Relaxed structures: Mg5AgZn2

The amount of Cd in Mg5AgZn2 was varied, by putting it in place of one Zn atom in cells of 32 and 16 atoms. In each cell the atoms and the lattice relaxed.

Mg5AgZn2 (I4/mcm), relaxed in PBEsol (our DFT code) (doubtful: the k-mesh, or the interpolation on it, may be too coarse):
{"group": "I4/mcm", "cell": {"a": 7.03, "c": 12.435}, "sites": [["Ag", "4a", 0, 0, 0.25], ["Mg", "4c", 0, 0, 0], ["Mg", "16l", 0.1676, 0.3324, 0.3499], ["Zn", "8h", 0.126, 0.374, 0]]}

Mg5AgZn2 (I4/mcm), relaxed in N12 (VASP) (doubtful: the k-mesh, or the interpolation on it, may be too coarse):
{"group": "I4/mcm", "cell": {"a": 7.035, "c": 12.423}, "sites": [["Ag", "4a", 0, 0, 0.25], ["Mg", "4c", 0, 0, 0], ["Mg", "16l", 0.169, 0.331, 0.3504], ["Zn", "8h", 0.1253, 0.3747, 0]]}

Mg5AgZn2 (I4/mcm), relaxed in HSE06 (our DFT code) (doubtful: the k-mesh, or the interpolation on it, may be too coarse):
{"group": "I4/mcm", "cell": {"a": 7.138, "c": 12.535}, "sites": [["Ag", "4a", 0, 0, 0.25], ["Mg", "4c", 0, 0, 0], ["Mg", "16l", 0.1672, 0.3328, 0.3495], ["Zn", "8h", 0.1266, 0.3734, 0]]}

Mg5AgZn2 (I4/mcm), relaxed in HSE03 (our DFT code) (doubtful: the k-mesh, or the interpolation on it, may be too coarse):
{"group": "I4/mcm", "cell": {"a": 7.14, "c": 12.553}, "sites": [["Ag", "4a", 0, 0, 0.25], ["Mg", "4c", 0, 0, 0], ["Mg", "16l", 0.1669, 0.3331, 0.3493], ["Zn", "8h", 0.1269, 0.3731, 0]]}

Cd substituting for Zn in Mg5AgZn2 (I4/mcm), 12.5% Cd, relaxed in r2SCAN (our DFT code) (doubtful: the k-mesh, or the interpolation on it, may be too coarse):
{"group": "Cmm2", "cell": {"a": 10.021, "b": 12.56, "c": 9.987}, "sites": [["Ag", "4c", 0.25, 0.25, 0.001], ["Ag", "4c", 0.25, 0.25, 0.5016], ["Cd", "2b", 0, 0.5, 0.1142], ["Mg", "4d", 0.2439, 0, 0.9975], ["Mg", "4d", 0.2497, 0, 0.5012], ["Mg", "4e", 0, 0.1499, 0.419], ["Mg", "4e", 0, 0.1507, 0.0844], ["Mg", "4e", 0, 0.3424, 0.9061], ["Mg", "4e", 0, 0.3499, 0.5826], ["Mg", "8f", 0.168, 0.1491, 0.749], ["Mg", "8f", 0.1701, 0.35, 0.2545], ["Zn", "2a", 0, 0, 0.6239], ["Zn", "2a", 0, 0, 0.8748], ["Zn", "2b", 0, 0.5, 0.3816], ["Zn", "4d", 0.1248, 0.5, 0.7512], ["Zn", "4d", 0.125, 0, 0.251]]}

Cd substituting for Zn in Mg5AgZn2 (I4/mcm), 12.5% Cd, relaxed in PBEsol (our DFT code) (doubtful: the k-mesh, or the interpolation on it, may be too coarse):
{"group": "Cmm2", "cell": {"a": 9.982, "b": 12.546, "c": 9.94}, "sites": [["Ag", "4c", 0.25, 0.25, 0.0009], ["Ag", "4c", 0.25, 0.25, 0.5015], ["Cd", "2b", 0, 0.5, 0.1145], ["Mg", "4d", 0.244, 0, 0.9976], ["Mg", "4d", 0.2497, 0, 0.5012], ["Mg", "4e", 0, 0.1505, 0.419], ["Mg", "4e", 0, 0.1512, 0.0843], ["Mg", "4e", 0, 0.3422, 0.9068], ["Mg", "4e", 0, 0.3492, 0.5826], ["Mg", "8f", 0.168, 0.1498, 0.7491], ["Mg", "8f", 0.17, 0.3494, 0.2542], ["Zn", "2a", 0, 0, 0.6235], ["Zn", "2a", 0, 0, 0.8749], ["Zn", "2b", 0, 0.5, 0.3818], ["Zn", "4d", 0.125, 0.5, 0.7511], ["Zn", "4d", 0.1253, 0, 0.2511]]}

Cd substituting for Zn in Mg5AgZn2 (I4/mcm), 12.5% Cd, relaxed in N12 (VASP) (doubtful: the k-mesh, or the interpolation on it, may be too coarse):
{"group": "Cmm2", "cell": {"a": 9.986, "b": 12.52, "c": 9.953}, "sites": [["Ag", "4c", 0.25, 0.25, 0.0005], ["Ag", "4c", 0.25, 0.25, 0.5015], ["Cd", "2b", 0, 0.5, 0.115], ["Mg", "4d", 0.2444, 0, 0.9976], ["Mg", "4d", 0.2497, 0, 0.5012], ["Mg", "4e", 0, 0.1498, 0.4204], ["Mg", "4e", 0, 0.151, 0.0834], ["Mg", "4e", 0, 0.3427, 0.9078], ["Mg", "4e", 0, 0.3494, 0.5818], ["Mg", "8f", 0.1686, 0.1495, 0.7489], ["Mg", "8f", 0.1712, 0.3497, 0.2543], ["Zn", "2a", 0, 0, 0.6246], ["Zn", "2a", 0, 0, 0.8748], ["Zn", "2b", 0, 0.5, 0.3812], ["Zn", "4d", 0.1246, 0.5, 0.7509], ["Zn", "4d", 0.1249, 0, 0.2509]]}

Cd substituting for Zn in Mg5AgZn2 (I4/mcm), 12.5% Cd, relaxed in HSE06 (our DFT code) (doubtful: the k-mesh, or the interpolation on it, may be too coarse):
{"group": "Cmm2", "cell": {"a": 10.118, "b": 12.674, "c": 10.091}, "sites": [["Ag", "4c", 0.25, 0.25, 0.0008], ["Ag", "4c", 0.25, 0.25, 0.5014], ["Cd", "2b", 0, 0.5, 0.114], ["Mg", "4d", 0.2441, 0, 0.9978], ["Mg", "4d", 0.2498, 0, 0.5011], ["Mg", "4e", 0, 0.1511, 0.4186], ["Mg", "4e", 0, 0.1515, 0.0846], ["Mg", "4e", 0, 0.3417, 0.9065], ["Mg", "4e", 0, 0.3489, 0.5831], ["Mg", "8f", 0.1675, 0.1502, 0.7489], ["Mg", "8f", 0.1694, 0.349, 0.2542], ["Zn", "2a", 0, 0, 0.6228], ["Zn", "2a", 0, 0, 0.8755], ["Zn", "2b", 0, 0.5, 0.3819], ["Zn", "4d", 0.1257, 0.5, 0.7514], ["Zn", "4d", 0.126, 0, 0.2512]]}

Cd substituting for Zn in Mg5AgZn2 (I4/mcm), 12.5% Cd, relaxed in HSE03 (our DFT code) (doubtful: the k-mesh, or the interpolation on it, may be too coarse):
{"group": "Cmm2", "cell": {"a": 10.127, "b": 12.686, "c": 10.092}, "sites": [["Ag", "4c", 0.25, 0.25, 0.0008], ["Ag", "4c", 0.25, 0.25, 0.5015], ["Cd", "2b", 0, 0.5, 0.1138], ["Mg", "4d", 0.2441, 0, 0.9978], ["Mg", "4d", 0.2498, 0, 0.5011], ["Mg", "4e", 0, 0.1511, 0.4184], ["Mg", "4e", 0, 0.1516, 0.0848], ["Mg", "4e", 0, 0.3416, 0.9063], ["Mg", "4e", 0, 0.3488, 0.5832], ["Mg", "8f", 0.1673, 0.1502, 0.7489], ["Mg", "8f", 0.1691, 0.3489, 0.2543], ["Zn", "2a", 0, 0, 0.6226], ["Zn", "2a", 0, 0, 0.8756], ["Zn", "2b", 0, 0.5, 0.3821], ["Zn", "4d", 0.1258, 0.5, 0.7514], ["Zn", "4d", 0.1261, 0, 0.2512]]}

Cd substituting for Zn in Mg5AgZn2 (I4/mcm), 25% Cd, relaxed in r2SCAN (our DFT code) (doubtful: the k-mesh, or the interpolation on it, may be too coarse):
{"group": "Fmm2", "cell": {"a": 10.085, "b": 12.431, "c": 10.127}, "sites": [["Ag", "8b", 0.25, 0.25, 0.2524], ["Cd", "4a", 0, 0, 0.3645], ["Mg", "8c", 0, 0.152, 0.8361], ["Mg", "8c", 0, 0.1582, 0.156], ["Mg", "8d", 0.2446, 0, 0.7485], ["Mg", "16e", 0.1708, 0.1501, 0.5037], ["Zn", "4a", 0, 0, 0.6311], ["Zn", "8d", 0.1249, 0, 0.0018]]}

Cd substituting for Zn in Mg5AgZn2 (I4/mcm), 25% Cd, relaxed in PBEsol (our DFT code) (doubtful: the k-mesh, or the interpolation on it, may be too coarse):
{"group": "Fmm2", "cell": {"a": 10.044, "b": 12.423, "c": 10.076}, "sites": [["Ag", "8b", 0.25, 0.25, 0.2478], ["Cd", "4a", 0, 0, 0.6351], ["Mg", "8c", 0, 0.1524, 0.1642], ["Mg", "8c", 0, 0.1584, 0.8432], ["Mg", "8d", 0.2447, 0, 0.2514], ["Mg", "16e", 0.1707, 0.1507, 0.4966], ["Zn", "4a", 0, 0, 0.369], ["Zn", "8d", 0.1251, 0, 0.9982]]}

Cd substituting for Zn in Mg5AgZn2 (I4/mcm), 25% Cd, relaxed in N12 (VASP) (doubtful: the k-mesh, or the interpolation on it, may be too coarse):
{"group": "Fmm2", "cell": {"a": 10.053, "b": 12.388, "c": 10.091}, "sites": [["Ag", "8b", 0.25, 0.25, 0.2517], ["Cd", "4a", 0, 0, 0.3658], ["Mg", "8c", 0, 0.1523, 0.8352], ["Mg", "8c", 0, 0.1577, 0.1583], ["Mg", "8d", 0.245, 0, 0.7487], ["Mg", "16e", 0.1718, 0.1504, 0.5031], ["Zn", "4a", 0, 0, 0.6308], ["Zn", "8d", 0.1243, 0, 0.0017]]}

Cd substituting for Zn in Mg5AgZn2 (I4/mcm), 25% Cd, relaxed in HSE06 (our DFT code) (doubtful: the k-mesh, or the interpolation on it, may be too coarse):
{"group": "Fmm2", "cell": {"a": 10.199, "b": 12.529, "c": 10.218}, "sites": [["Ag", "8b", 0.25, 0.25, 0.2519], ["Cd", "4a", 0, 0, 0.3638], ["Mg", "8c", 0, 0.1528, 0.8367], ["Mg", "8c", 0, 0.1596, 0.1563], ["Mg", "8d", 0.2445, 0, 0.7488], ["Mg", "16e", 0.1702, 0.1511, 0.5031], ["Zn", "4a", 0, 0, 0.6313], ["Zn", "8d", 0.1257, 0, 0.0026]]}

Cd substituting for Zn in Mg5AgZn2 (I4/mcm), 25% Cd, relaxed in HSE03 (our DFT code) (doubtful: the k-mesh, or the interpolation on it, may be too coarse):
{"group": "Fmm2", "cell": {"a": 10.205, "b": 12.538, "c": 10.226}, "sites": [["Ag", "8b", 0.25, 0.25, 0.248], ["Cd", "4a", 0, 0, 0.6363], ["Mg", "8c", 0, 0.153, 0.1631], ["Mg", "8c", 0, 0.1596, 0.844], ["Mg", "8d", 0.2445, 0, 0.2512], ["Mg", "16e", 0.1699, 0.1512, 0.4968], ["Zn", "4a", 0, 0, 0.3685], ["Zn", "8d", 0.1259, 0, 0.9976]]}
